Computed properties of CaZnBi (I4/mmm)

This crystal was derived from CaMgBi (I4/mmm) by replacing Mg by Zn.

Structure relaxed by r2SCAN in our DFT code. Relaxed separately: the hybrid HSE06 (our DFT code), PBEsol (our DFT code) and the machine-learned potential PET-OMAD-S.

Computing times, on virtual CPUs of a shared AMD EPYC server
Method | k-points | One run
r2SCAN (our DFT code) | 8×8×8 | 50 s on 1 CPU
PBEsol (our DFT code) | 8×8×8 | 38 s on 1 CPU
TPSS (VASP) | 8×8×8 | not given
HSE06 (our DFT code) | 7×7×7 | 38 s on 6 CPUs
HSE12+SOC (our DFT code) | 7×7×7 | 2.7 min on 16 CPUs
PET-OMAD-S | n/a | under 1 s on 1 CPU
One run is the wall time to compute the 6-atom cell from scratch, at fixed geometry with those k-points, plus any analysis of its bands, orbitals and charges, which differs between methods.

A machine-learned potential finds that this structure, once disturbed, distorts and gains at least 18 meV per atom. HSE06 tends to make a metal's bands too wide and its moments too large, so a GGA is often nearer to measurement. The density of states is a broadened average over interpolated bands, and can be 20% or more from the value at the Fermi level itself.

The crystal is tetragonal, I4/mmm (No. 139), with a = 4.442 Å, c = 15.816 Å. Its sites are Zn 4c (0, 1/2, 0); Ca 4e (0, 0, 0.1565); Bi 4e (0, 0, 0.3651).

Property | Method and value
Formation energy (eV/atom) | r2SCAN gives −0.449, HSE06 gives −0.451, PBEsol gives −0.402, PET-OMAD-S gives −0.413
Volume per atom (Å³) | r2SCAN gives 26.00, HSE06 gives 26.34, PBEsol gives 25.17, PET-OMAD-S gives 25.20
Bulk modulus (GPa) | HSE06 gives 42, PBEsol gives 44, PET-OMAD-S gives 42
Density of states at E_F (states/eV per atom) | r2SCAN gives 0.26, HSE06 gives 0.22, PBEsol gives 0.29
Shear modulus (GPa) | HSE06 gives 14, PET-OMAD-S gives 8
Highest phonon at Γ (cm⁻¹) | r2SCAN gives 195, HSE06 gives 192, PBEsol gives 197, PET-OMAD-S gives 183

It has no band gap in r2SCAN, and the states at the Fermi level are mainly Bi p and Zn s. It has none in HSE06 or HSE12+SOC either.

At 0 K, r2SCAN finds it unstable, with imaginary vibration at the zone centre (down to 61i cm⁻¹).